Relaxed structures: CoSbS

Films of CoSbS were cut with (010) or (100) faces. Each has the bulk's composition, and bare surfaces. The in-plane lattice was held at the bulk's, and all atoms relaxed.

The (010) surface of CoSbS (Pmn21), 9.6 Å film, relaxed in PBEsol (GPAW):
12
Lattice="5.7545 0 0 0 3.5833 0 0 0 22.2416" pbc="T T F"
Sb 3.693 0 6.56
Co 5.684 0 8.003
S 2.092 0 8.508
S 4.945 1.792 8.873
Co 2.894 1.792 9.754
Sb 0.744 1.792 10.945
Sb 3.621 0 11.297
Co 0.017 0 12.488
S 2.067 0 13.369
S 4.969 1.792 13.734
Co 2.807 1.792 14.239
Sb 0.816 1.792 15.681

The (010) surface of CoSbS (Pmn21), 9.6 Å film, relaxed in PBE (CP2K):
12
Lattice="5.8783 0 0 0 3.6533 0 0 0 22.2416" pbc="T T F"
Sb 3.768 0 6.437
Co 5.794 0 7.93
S 2.134 0 8.435
S 5.061 1.827 8.815
Co 2.961 1.827 9.719
Sb 0.765 1.827 10.945
Sb 3.705 0 11.296
Co 0.022 0 12.523
S 2.122 0 13.427
S 5.073 1.827 13.807
Co 2.855 1.827 14.312
Sb 0.829 1.827 15.805

The (100) surface of CoSbS (Pmn21), 9.0 Å film, relaxed in PBEsol (GPAW):
15
Lattice="4.7873 0 0 0 5.7545 0 0 0 20.1663" pbc="T T F"
Sb 0.194 0.831 6.47
S 2.117 4.918 6.586
Co 1.459 2.891 6.83
Co 3.396 0.007 8.303
Sb 4.586 3.648 8.33
S 2.576 2.022 8.358
Sb 0.185 0.723 10.083
Co 1.413 2.864 10.083
S 2.208 4.96 10.083
S 2.576 2.022 11.808
Sb 4.586 3.648 11.836
Co 3.396 0.007 11.864
Co 1.459 2.891 13.336
S 2.117 4.918 13.58
Sb 0.194 0.831 13.696

The (100) surface of CoSbS (Pmn21), 9.0 Å film, relaxed in PBE (CP2K):
15
Lattice="4.9088 0 0 0 5.8783 0 0 0 20.1663" pbc="T T F"
Sb 0.216 0.851 6.374
S 2.17 5.017 6.526
Co 1.501 2.958 6.804
Co 3.474 0.013 8.257
S 2.64 2.063 8.335
Sb 4.694 3.728 8.302
Sb 0.186 0.733 10.083
Co 1.449 2.92 10.083
S 2.261 5.07 10.083
S 2.64 2.063 11.831
Co 3.474 0.013 11.909
Sb 4.694 3.728 11.865
Co 1.501 2.958 13.363
S 2.17 5.017 13.641
Sb 0.216 0.851 13.793
